Crystal record: YScB2N4 (Cm)

YScB2N4 was modelled from YScAl2N4 (Cm; itself made from ScN by substitution) by replacing Al by B.

Method
We optimised the atoms and lattice with plane-wave r2SCAN in VASP, keeping the symmetry. For comparison we relaxed it with PBE (VASP) and the machine-learned potential SevenNet-0.

Computing times, on virtual CPUs of a shared server
Method | k-points | One run
r2SCAN (VASP) | 9×9×5 | not given
PBE (VASP) | 9×9×5 | not given
rSCAN (Quantum ESPRESSO) | 9×9×5 | 18 min on 8 CPUs
SevenNet-0 | n/a | under 1 s on 1 CPU
One run is the wall time to compute the 8-atom cell from scratch, at fixed geometry with those k-points, plus any analysis of its bands, orbitals and charges, which differs between methods.

An atom moved by 1.2 Å as the cell relaxed, so its bonds may not be those that it was built with. The cell's proportions changed by 47% as it relaxed. A machine-learned potential finds that this structure, once disturbed, distorts and gains at least 127 meV per atom.

Structure
{"space_group": "Cm (No. 8)", "abc_angstrom": [12.122, 2.857, 6.38], "angles": [90, 117.58, 90], "sites": [["N", "2a", 0.7999, 0, 0.6034], ["N", "2a", 0.4131, 0, 0.2125], ["N", "2a", 0.6237, 0, 0.0198], ["N", "2a", 0.1023, 0, 0.4726], ["B", "2a", 0.538, 0, 0.3979], ["B", "2a", 0.2361, 0, 0.5722], ["Sc", "2a", 0.7984, 0, 0.2463], ["Y", "2a", 0.9884, 0, 0.9752]]}

Sc has 4 N at 1.93 to 2.27 Å; B has 3 N at 1.43 to 1.59 Å.

Properties
Property | r2SCAN | PBE | SevenNet-0
Band gap (eV) | 0.96 | 0.72 | n/a
Formation energy (eV/atom) | −1.079 | −0.904 | −1.056
Volume per atom (Å³) | 12.24 | 12.54 | 12.29

In r2SCAN the gap is nearly direct; the valence edge is mainly N p and Y d; the conduction edge is mainly Sc d.

Stability
At 0 K, SevenNet-0 finds it unstable against strain.